Monoclinic Ti2Ta2Ru2Co3Ni3 from first principles

This crystal was modelled from TiTaRuCo3 (R3m; itself made from TaCo2 by substitution) by making a 1 + 1 superlattice of Co and Ni (0001) planes ({111} on the underlying cubic axes), then rearranging the Ni and Co atoms into a pattern of space group Cm.

We optimised the atoms and lattice with plane-wave r2SCAN, keeping the symmetry. We then ran the hybrid HSE06 on the result. For comparison we relaxed it with PBEsol.

Computing times, on virtual CPUs of a shared AMD EPYC server
Method | k-points | One run
r2SCAN | 8×8×8 | 3.2 min on 2 CPUs
PBEsol | 8×8×8 | 2.2 min on 2 CPUs
r2SCAN+rVV10 | 8×8×8 | 2.7 min on 2 CPUs
HSE06 | 8×8×8 | 2.7 min on 16 CPUs
One run is the wall time to compute the 12-atom cell from scratch, at fixed geometry with those k-points, plus any analysis of its bands, orbitals and charges, which differs between methods.

The properties listed below are for a state with no moment on Co or Ni. HSE06 tends to make a metal's bands too wide and its moments too large, so a GGA is often nearer to measurement. The density of states is a broadened average over interpolated bands, and can be 20% or more from the value at the Fermi level itself.

The crystal is monoclinic (Cm). Its primitive cell in POSCAR format:
Ti2Ta2Ru2Co3Ni3
1.0
2.368 -4.0904 0.0047
-4.736 0 0
-2.368 1.3727 -8.06
Ti Ni Co Ru Ta
2 3 3 2 2
Direct
0.9987 0.9987 0.0014
0.4925 0.4998 0.4929
0.4555 0.0797 0.7993
0.4555 0.5765 0.7993
0.4704 0.0632 0.344
0.9552 0.5761 0.3013
0.9552 0.0778 0.3013
0.9714 0.563 0.8454
0.1279 0.7824 0.5631
0.6378 0.2867 0.0644
0.8706 0.1197 0.6312
0.3676 0.6183 0.131

Property | r2SCAN | HSE06 | PBEsol
Formation energy (eV/atom) | −0.189 | n/a | −0.265
Volume per atom (Å³) | 13.01 | n/a | 12.85
Density of states within 0.4 eV of E_F (states/eV per atom) | 1.11 | 0.78 | 1.30

It has no band gap in r2SCAN. It has none in HSE06 either.

At 0 K, the machine-learned potential MACE-MPA-0 finds it unstable, with imaginary vibration at the zone centre (down to 33i cm⁻¹). In r2SCAN another ordering, of space group P1, lies 3 meV/atom lower.